Relaxed structures: Nb3Cr

In Nb3Cr, a fraction x of the Nb atoms was replaced by Ta. Every composition used one cell of 16 atoms with 12 of these sites, and the atoms and the lattice relaxed.

Nb3Cr (Fm-3m), relaxed in r2SCAN (VASP):
{"group": "Fm-3m", "cell": {"a": 6.381}, "sites": [["Cr", "4b", 0, 0, 0.5], ["Nb", "4a", 0, 0, 0], ["Nb", "8c", 0.25, 0.25, 0.25]]}

Nb3Cr (Fm-3m), relaxed in PBEsol (Quantum ESPRESSO):
{"group": "Fm-3m", "cell": {"a": 6.33}, "sites": [["Cr", "4b", 0, 0, 0.5], ["Nb", "4a", 0, 0, 0], ["Nb", "8c", 0.25, 0.25, 0.25]]}

Ta3Nb9Cr4 (Pm-3m), relaxed in PBEsol (Quantum ESPRESSO):
{"group": "Pm-3m", "cell": {"a": 6.339}, "sites": [["Cr", "1a", 0, 0, 0], ["Cr", "3c", 0, 0.5, 0.5], ["Nb", "1b", 0.5, 0.5, 0.5], ["Nb", "8g", 0.2506, 0.2506, 0.2506], ["Ta", "3d", 0, 0, 0.5]]}

Ta7Nb5Cr4 (P-43m), relaxed in PBEsol (Quantum ESPRESSO):
{"group": "P-43m", "cell": {"a": 6.339}, "sites": [["Cr", "4e", 0.2504, 0.2504, 0.7496], ["Nb", "1a", 0, 0, 0], ["Nb", "4e", 0.2492, 0.2492, 0.2492], ["Ta", "1b", 0.5, 0.5, 0.5], ["Ta", "3c", 0, 0.5, 0.5], ["Ta", "3d", 0, 0, 0.5]]}

Ta11NbCr4 (Pm-3m), relaxed in PBEsol (Quantum ESPRESSO):
{"group": "Pm-3m", "cell": {"a": 6.349}, "sites": [["Cr", "1a", 0, 0, 0], ["Cr", "3c", 0, 0.5, 0.5], ["Nb", "1b", 0.5, 0.5, 0.5], ["Ta", "3d", 0, 0, 0.5], ["Ta", "8g", 0.2506, 0.2506, 0.2506]]}

Ta3Cr (Fm-3m), relaxed in r2SCAN (VASP):
{"group": "Fm-3m", "cell": {"a": 6.401}, "sites": [["Cr", "4b", 0, 0, 0.5], ["Ta", "4a", 0, 0, 0], ["Ta", "8c", 0.25, 0.25, 0.25]]}

Ta3Cr (Fm-3m), relaxed in PBEsol (Quantum ESPRESSO):
{"group": "Fm-3m", "cell": {"a": 6.352}, "sites": [["Cr", "4b", 0, 0, 0.5], ["Ta", "4a", 0, 0, 0], ["Ta", "8c", 0.25, 0.25, 0.25]]}
